Cd7SSe3Te3 (Cm)

Cd7SSe3Te3 was built from Pb7SSe3Te3 (Cm; itself made from PbSe by substitution) by replacing Pb by Cd.

How was it computed?
Structure relaxed by r2SCAN in the program VASP. Relaxed separately: PBEsol (VASP) and the machine-learned potential PET-OMat-S.

Computing times, on virtual CPUs of a shared Intel Xeon server
Method | k-points | One run
r2SCAN (VASP) | 6×6×3 | not given
r2SCAN (GPAW) | 6×6×3 | 22 min on 8 CPUs
PBEsol (VASP) | 6×6×3 | not given
PET-OMat-S | n/a | under 1 s on 1 CPU
One run is the wall time to compute the 14-atom cell from scratch, at fixed geometry with those k-points, plus any analysis of its bands, orbitals and charges, which differs between methods.

A machine-learned potential finds that this structure, once disturbed, distorts and gains at least 49 meV per atom. The formation energy's elemental references include the S8 molecule. The density of states is a broadened average over interpolated bands, and can be 20% or more from the value at the Fermi level itself.

What does the calculation predict?
Formation energy (eV/atom): r2SCAN gives −0.524, PBEsol gives −0.365, PET-OMat-S gives −0.385
Volume per atom (Å³): r2SCAN gives 25.13, PBEsol gives 24.17, PET-OMat-S gives 25.82
Density of states within 0.4 eV of E_F (states/eV per atom): r2SCAN gives 0.26, PBEsol gives 0.32

It has no band gap in r2SCAN, and the states at the Fermi level are mainly Te p and Se p.

What is known of its stability?
At 0 K, PET-OMat-S finds it unstable, with imaginary vibration at the zone centre (down to 50i cm⁻¹).

Where are the atoms?
The crystal is monoclinic (Cm). Its primitive cell in extended XYZ format, in Å:
14
Lattice="-6.5427 -2.9302 -0.0079 -6.5427 2.9302 -0.0079 1.2995 0 -9.1729" pbc="T T T"
S -11.803 0 -2.537
Se -6.46 0 -0.116
Se -2.59 0 -1.292
Se -9.135 0 -8.001
Te -4.005 0 -5.253
Te 0.012 0 -6.633
Te -7.922 0 -3.876
Cd -13.001 0 -0.146
Cd -6.631 0 -6.784
Cd -1.105 0 -3.712
Cd -9.271 0 -1.268
Cd -2.719 0 -8.006
Cd -10.602 0 -5.024
Cd -5.112 0 -2.507